Relaxed structures: Cu2GeSe3

Films of Cu2GeSe3 with (010) faces were cut to different thicknesses. Each has the bulk's composition, and bare surfaces. Indices refer to the conventional cell of the ordered crystal (Imm2). The in-plane lattice was held at the bulk's, and all atoms relaxed.

Cu2GeSe3 (Imm2), relaxed in PBE:
{"group": "Imm2", "cell": {"a": 4.045, "b": 11.867, "c": 5.59}, "sites": [["Cu", "4d", 0, 0.3324, 0.7377], ["Ge", "2a", 0, 0, 0.7657], ["Se", "2b", 0, 0.5, 0.9908], ["Se", "4d", 0, 0.1707, 0.003]]}

The (010) surface of Cu2GeSe3 (Imm2), 11.9 Å film, relaxed in PBE:
12
Lattice="5.5897 0.0008 0 -0.0008 4.0449 0 0 0 22.9891" pbc="T T F"
Se 0.005 0 6.462
Cu 4.561 2.023 7.072
Ge 1.218 0 8.507
Se 2.741 2.023 8.559
Cu 4.2 2.023 10.519
Se 5.507 0.001 10.562
Se 2.711 2.023 12.427
Cu 1.406 0 12.47
Se 5.537 0.001 14.43
Ge 4.012 2.023 14.482
Cu 1.767 0 15.918
Se 2.8 2.023 16.527

The (010) surface of Cu2GeSe3 (Imm2), 17.8 Å film, relaxed in PBE:
18
Lattice="5.5897 0.0008 0 -0.0008 4.0449 0 0 0 28.9233" pbc="T T F"
Se 0.019 0 6.46
Cu 4.574 2.023 7.074
Ge 1.232 0 8.504
Se 2.755 2.023 8.563
Cu 4.222 2.023 10.514
Se 5.527 0.001 10.564
Se 2.743 2.023 12.437
Cu 1.432 0 12.466
Se 0.025 0 14.462
Ge 4.075 2.023 14.462
Cu 1.432 0 16.458
Se 2.743 2.023 16.486
Se 5.527 0.001 18.36
Cu 4.222 2.023 18.409
Ge 1.232 0 20.42
Se 2.755 2.023 20.36
Cu 4.574 2.023 21.849
Se 0.019 0 22.463
